CaZn5B2N6 (I4/mmm)

CaZn5B2N6 was derived from Ca3BN3 (P4/mmm) by replacing 83.3% of the Ca by Zn in an ordered pattern.

Method
The geometry is from PBE (VASP, 520 eV cutoff) under symmetry constraints. Values from the machine-learned potential MACE-MPA-0 follow a separate relaxation.

Computing times, on virtual CPUs of a shared server
Method | k-points | One run
PBE (VASP) | 6×6×6 | 3.4 min on 2 CPUs
MACE-MPA-0 | n/a | under 1 s on 1 CPU
One run is the wall time to compute the 14-atom cell from scratch, at fixed geometry with those k-points, plus any analysis of its bands, orbitals and charges, which differs between methods.

A machine-learned potential finds that this structure, once disturbed, distorts and gains at least 99 meV per atom. The density of states is a broadened average over interpolated bands, and can be 20% or more from the value at the Fermi level itself. The orbitals' densities at the program's own Fermi level add up to more than the PBE density of states. Two such values in three are over 10% too low, and some by half.

Properties
Property | PBE | MACE-MPA-0
Formation energy (eV/atom) | −0.110 | −0.143
Volume per atom (Å³) | 11.52 | 11.57
Density of states within 0.4 eV of E_F (states/eV per atom) | 0.10 | n/a

It has no band gap in PBE, and the states at the Fermi level are mainly N p.

Stability
At 0 K, MACE-MPA-0 finds it unstable, with imaginary vibration at the zone centre (down to 156i cm⁻¹).

Structure
The crystal is tetragonal, I4/mmm (No. 139), with a = 4.541 Å, c = 15.638 Å. Its sites are B 4e (0, 0, 0.2522); N 4e (0, 0, 0.3391), 4e (0, 0, 0.1656), 4c (0, 1/2, 0); Zn 2a (0, 0, 0), 8g (0, 1/2, 0.1273); Ca 2b (0, 0, 1/2).